Crystal record: Pb2CdSSe2 (I4mm)

This crystal was modelled from Pb2SnSSe2 (I4mm; itself made from PbSe by substitution) by replacing Sn by Cd.

Our DFT code relaxed the cell in HSE06, with our DFT code's soft PAW datasets, plane waves to 420 eV, Gaussian smearing of 0.1 eV. That geometry also served for TASK (VASP). A copy was also relaxed with r2SCAN (our DFT code) and the machine-learned potential MACE-MPA-0.

Computing times, on virtual CPUs of a shared AMD EPYC server
Method | k-points | One run
HSE06 (our DFT code) | 9×9×9 | 80 s on 16 CPUs
HSE06 (VASP) | 4×4×4 | not given
r2SCAN (our DFT code) | 9×9×9 | 2.4 min on 1 CPU
LAK (VASP) | 9×9×9 | not given
TASK (VASP) | 9×9×9 | not given
MACE-MPA-0 | n/a | under 1 s on 1 CPU
One run is the wall time to compute the 6-atom cell from scratch, at fixed geometry with those k-points, plus any analysis of its bands, orbitals and charges, which differs between methods. Semilocal runs correct the energies, forces and stresses of HSE06 (VASP) for a coarse k-mesh, and a single run's time leaves them out.

Spin-orbit coupling is left out of the properties listed below, though the crystal holds Pb. The formation energy's elemental references include the S8 molecule. TASK is a meta-GGA for band gaps, whose exchange depends strongly on the kinetic energy density, with LDA correlation.

The crystal is tetragonal (I4mm). Its primitive cell in POSCAR format:
Pb2CdSSe2
1.0
0 -4.247 0
-4.247 0 0
2.1235 -2.1235 -8.8438
S Se Cd Pb
1 2 1 2
Direct
0.1529 0.8471 0.6942
0.8472 0.1528 0.3055
0.4994 0.5006 0.0011
0.004 0.996 0.992
0.3348 0.6652 0.3303
0.6616 0.3384 0.6768

Band gap (eV): HSE06 gives 0.44, r2SCAN gives 0.21, TASK gives 0.83
Formation energy (eV/atom): HSE06 gives −0.577, r2SCAN gives −0.656, MACE-MPA-0 gives −0.523
Volume per atom (Å³): HSE06 gives 26.59, r2SCAN gives 26.60, MACE-MPA-0 gives 27.13

In HSE06 the gap is indirect; the valence edge is mainly Se p and Pb s; the conduction edge is mainly Cd s and Pb p.

At 0 K, PBEsol in our DFT code finds a vibration that is very soft or unstable.